Relaxed structures: In2Ga2P3As

One point defect at a time was put into In2Ga2P3As: As-on-P antisite (site 4 of 6); In-on-P antisite (site 5 of 6). The perfect cell has 48 atoms. Its lattice was held, and the atoms relaxed.

In2Ga2P3As (P3m1), relaxed in r2SCAN:
{"group": "P3m1", "cell": {"a": 4.038, "c": 26.741}, "sites": [["As", "1c", "2/3", "1/3", 0.1002], ["As", "1c", "2/3", "1/3", 0.3387], ["Ga", "1b", "1/3", "2/3", 0.131], ["Ga", "1c", "2/3", "1/3", 0.2472], ["Ga", "1c", "2/3", "1/3", 0.5011], ["Ga", "1c", "2/3", "1/3", 0.7478], ["In", "1b", "1/3", "2/3", 0.3782], ["In", "1b", "1/3", "2/3", 0.6246], ["In", "1b", "1/3", "2/3", 0.8713], ["In", "1c", "2/3", "1/3", 0.0015], ["P", "1b", "1/3", "2/3", 0.2199], ["P", "1b", "1/3", "2/3", 0.4737], ["P", "1b", "1/3", "2/3", 0.7204], ["P", "1b", "1/3", "2/3", 0.9664], ["P", "1c", "2/3", "1/3", 0.5895], ["P", "1c", "2/3", "1/3", 0.8363]]}

In2Ga2P3As (P3m1), relaxed in PBEsol:
{"group": "P3m1", "cell": {"a": 4.024, "c": 26.629}, "sites": [["As", "1c", "2/3", "1/3", 0.6612], ["As", "1c", "2/3", "1/3", 0.8999], ["Ga", "1b", "1/3", "2/3", 0.8691], ["Ga", "1c", "2/3", "1/3", 0.2524], ["Ga", "1c", "2/3", "1/3", 0.4989], ["Ga", "1c", "2/3", "1/3", 0.753], ["In", "1b", "1/3", "2/3", 0.1288], ["In", "1b", "1/3", "2/3", 0.3752], ["In", "1b", "1/3", "2/3", 0.6215], ["In", "1c", "2/3", "1/3", 0.9986], ["P", "1b", "1/3", "2/3", 0.0337], ["P", "1b", "1/3", "2/3", 0.2795], ["P", "1b", "1/3", "2/3", 0.526], ["P", "1b", "1/3", "2/3", 0.78], ["P", "1c", "2/3", "1/3", 0.1637], ["P", "1c", "2/3", "1/3", 0.4103]]}

In2Ga2P3As (P3m1), relaxed in r2SCAN+D3(BJ):
{"group": "P3m1", "cell": {"a": 4.018, "c": 26.631}, "sites": [["As", "1c", "2/3", "1/3", 0.6614], ["As", "1c", "2/3", "1/3", 0.8997], ["Ga", "1b", "1/3", "2/3", 0.8689], ["Ga", "1c", "2/3", "1/3", 0.2523], ["Ga", "1c", "2/3", "1/3", 0.499], ["Ga", "1c", "2/3", "1/3", 0.7529], ["In", "1b", "1/3", "2/3", 0.1287], ["In", "1b", "1/3", "2/3", 0.3753], ["In", "1b", "1/3", "2/3", 0.6217], ["In", "1c", "2/3", "1/3", 0.9983], ["P", "1b", "1/3", "2/3", 0.0336], ["P", "1b", "1/3", "2/3", 0.2796], ["P", "1b", "1/3", "2/3", 0.5262], ["P", "1b", "1/3", "2/3", 0.78], ["P", "1c", "2/3", "1/3", 0.1638], ["P", "1c", "2/3", "1/3", 0.4105]]}

A neutral As-on-P antisite (site 4 of 6) in In2Ga2P3As (P3m1), 48-atom cell, relaxed in r2SCAN:
{"group": "P31m", "cell": {"a": 6.995, "c": 26.741}, "sites": [["As", "1a", 0, 0, 0.4103], ["As", "1a", 0, 0, 0.6615], ["As", "1a", 0, 0, 0.8997], ["As", "2b", "1/3", "2/3", 0.662], ["As", "2b", "1/3", "2/3", 0.8998], ["Ga", "1a", 0, 0, 0.2522], ["Ga", "1a", 0, 0, 0.5013], ["Ga", "1a", 0, 0, 0.753], ["Ga", "2b", "1/3", "2/3", 0.2511], ["Ga", "2b", "1/3", "2/3", 0.4993], ["Ga", "2b", "1/3", "2/3", 0.7533], ["Ga", "3c", 0, 0.6667, 0.8691], ["In", "1a", 0, 0, 0.9982], ["In", "2b", "1/3", "2/3", 0.9984], ["In", "3c", 0, 0.6589, 0.3743], ["In", "3c", 0, 0.6658, 0.6225], ["In", "3c", 0, 0.6673, 0.1283], ["P", "1a", 0, 0, 0.1636], ["P", "2b", "1/3", "2/3", 0.1629], ["P", "2b", "1/3", "2/3", 0.4108], ["P", "3c", 0, 0.6652, 0.2787], ["P", "3c", 0, 0.6656, 0.5271], ["P", "3c", 0, 0.6668, 0.7803], ["P", "3c", 0, 0.6669, 0.0332]]}

A neutral As-on-P antisite (site 4 of 6) in In2Ga2P3As (P3m1), 48-atom cell, relaxed in PBEsol:
{"group": "P31m", "cell": {"a": 6.97, "c": 26.629}, "sites": [["As", "1a", 0, 0, 0.1001], ["As", "1a", 0, 0, 0.3386], ["As", "1a", 0, 0, 0.5899], ["As", "2b", "1/3", "2/3", 0.1], ["As", "2b", "1/3", "2/3", 0.338], ["Ga", "1a", 0, 0, 0.2469], ["Ga", "1a", 0, 0, 0.4986], ["Ga", "1a", 0, 0, 0.7476], ["Ga", "2b", "1/3", "2/3", 0.2465], ["Ga", "2b", "1/3", "2/3", 0.5007], ["Ga", "2b", "1/3", "2/3", 0.7487], ["Ga", "3c", 0, 0.3333, 0.1307], ["In", "1a", 0, 0, 0.0016], ["In", "2b", "1/3", "2/3", 0.0015], ["In", "3c", 0, 0.3326, 0.8717], ["In", "3c", 0, 0.3343, 0.3778], ["In", "3c", 0, 0.3414, 0.6259], ["P", "1a", 0, 0, 0.8363], ["P", "2b", "1/3", "2/3", 0.5893], ["P", "2b", "1/3", "2/3", 0.8372], ["P", "3c", 0, 0.3331, 0.9667], ["P", "3c", 0, 0.3332, 0.2197], ["P", "3c", 0, 0.3345, 0.4731], ["P", "3c", 0, 0.3348, 0.7214]]}

A neutral As-on-P antisite (site 4 of 6) in In2Ga2P3As (P3m1), 48-atom cell, relaxed in r2SCAN+D3(BJ):
{"group": "P31m", "cell": {"a": 6.96, "c": 26.631}, "sites": [["As", "1a", 0, 0, 0.1003], ["As", "1a", 0, 0, 0.3383], ["As", "1a", 0, 0, 0.5897], ["As", "2b", "1/3", "2/3", 0.1003], ["As", "2b", "1/3", "2/3", 0.3378], ["Ga", "1a", 0, 0, 0.2469], ["Ga", "1a", 0, 0, 0.4986], ["Ga", "1a", 0, 0, 0.7477], ["Ga", "2b", "1/3", "2/3", 0.2466], ["Ga", "2b", "1/3", "2/3", 0.5006], ["Ga", "2b", "1/3", "2/3", 0.7488], ["Ga", "3c", 0, 0.3333, 0.1309], ["In", "1a", 0, 0, 0.0019], ["In", "2b", "1/3", "2/3", 0.0018], ["In", "3c", 0, 0.3327, 0.8718], ["In", "3c", 0, 0.3342, 0.3776], ["In", "3c", 0, 0.3412, 0.6258], ["P", "1a", 0, 0, 0.8362], ["P", "2b", "1/3", "2/3", 0.5891], ["P", "2b", "1/3", "2/3", 0.837], ["P", "3c", 0, 0.3331, 0.9667], ["P", "3c", 0, 0.3332, 0.2197], ["P", "3c", 0, 0.3344, 0.473], ["P", "3c", 0, 0.3348, 0.7213]]}

A neutral In-on-P antisite (site 5 of 6) in In2Ga2P3As (P3m1), 48-atom cell, spin-polarized, relaxed in r2SCAN:
{"group": "P31m", "cell": {"a": 6.995, "c": 26.741}, "sites": [["As", "3c", 0, 0.3329, 0.6595], ["As", "3c", 0, 0.3378, 0.895], ["Ga", "1a", 0, 0, 0.8667], ["Ga", "2b", "1/3", "2/3", 0.864], ["Ga", "3c", 0, 0.3323, 0.7502], ["Ga", "3c", 0, 0.3327, 0.4996], ["Ga", "3c", 0, 0.3389, 0.2561], ["In", "1a", 0, 0, 0.0416], ["In", "1a", 0, 0, 0.1405], ["In", "1a", 0, 0, 0.3761], ["In", "1a", 0, 0, 0.6206], ["In", "2b", "1/3", "2/3", 0.1305], ["In", "2b", "1/3", "2/3", 0.3783], ["In", "2b", "1/3", "2/3", 0.6208], ["In", "3c", 0, 0.3433, 0.9926], ["P", "1a", 0, 0, 0.2809], ["P", "1a", 0, 0, 0.5262], ["P", "1a", 0, 0, 0.7778], ["P", "2b", "1/3", "2/3", 0.0335], ["P", "2b", "1/3", "2/3", 0.2837], ["P", "2b", "1/3", "2/3", 0.5261], ["P", "2b", "1/3", "2/3", 0.7761], ["P", "3c", 0, 0.3317, 0.4119], ["P", "3c", 0, 0.341, 0.1684]]}

A neutral In-on-P antisite (site 5 of 6) in In2Ga2P3As (P3m1), 48-atom cell, spin-polarized, relaxed in PBEsol:
{"group": "P31m", "cell": {"a": 6.97, "c": 26.629}, "sites": [["As", "3c", 0, 0.6622, 0.1046], ["As", "3c", 0, 0.6671, 0.3404], ["Ga", "1a", 0, 0, 0.1328], ["Ga", "2b", "1/3", "2/3", 0.1357], ["Ga", "3c", 0, 0.6605, 0.7438], ["Ga", "3c", 0, 0.6674, 0.5006], ["Ga", "3c", 0, 0.6678, 0.2493], ["In", "1a", 0, 0, 0.3799], ["In", "1a", 0, 0, 0.6246], ["In", "1a", 0, 0, 0.8585], ["In", "1a", 0, 0, 0.9575], ["In", "2b", "1/3", "2/3", 0.3798], ["In", "2b", "1/3", "2/3", 0.6219], ["In", "2b", "1/3", "2/3", 0.87], ["In", "3c", 0, 0.6583, 0.0068], ["P", "1a", 0, 0, 0.2219], ["P", "1a", 0, 0, 0.4742], ["P", "1a", 0, 0, 0.7198], ["P", "2b", "1/3", "2/3", 0.2239], ["P", "2b", "1/3", "2/3", 0.4743], ["P", "2b", "1/3", "2/3", 0.7164], ["P", "2b", "1/3", "2/3", 0.9666], ["P", "3c", 0, 0.658, 0.8318], ["P", "3c", 0, 0.6687, 0.5884]]}

A neutral In-on-P antisite (site 5 of 6) in In2Ga2P3As (P3m1), 48-atom cell, spin-polarized, relaxed in r2SCAN+D3(BJ):
{"group": "P31m", "cell": {"a": 6.96, "c": 26.631}, "sites": [["As", "3c", 0, 0.6623, 0.105], ["As", "3c", 0, 0.6671, 0.3403], ["Ga", "1a", 0, 0, 0.1334], ["Ga", "2b", "1/3", "2/3", 0.136], ["Ga", "3c", 0, 0.6609, 0.7438], ["Ga", "3c", 0, 0.6673, 0.5004], ["Ga", "3c", 0, 0.6677, 0.2497], ["In", "1a", 0, 0, 0.3795], ["In", "1a", 0, 0, 0.6241], ["In", "1a", 0, 0, 0.8591], ["In", "1a", 0, 0, 0.958], ["In", "2b", "1/3", "2/3", 0.3794], ["In", "2b", "1/3", "2/3", 0.6217], ["In", "2b", "1/3", "2/3", 0.8698], ["In", "3c", 0, 0.6577, 0.0075], ["P", "1a", 0, 0, 0.2222], ["P", "1a", 0, 0, 0.4738], ["P", "1a", 0, 0, 0.7193], ["P", "2b", "1/3", "2/3", 0.224], ["P", "2b", "1/3", "2/3", 0.474], ["P", "2b", "1/3", "2/3", 0.7163], ["P", "2b", "1/3", "2/3", 0.9667], ["P", "3c", 0, 0.6583, 0.8316], ["P", "3c", 0, 0.6684, 0.588]]}
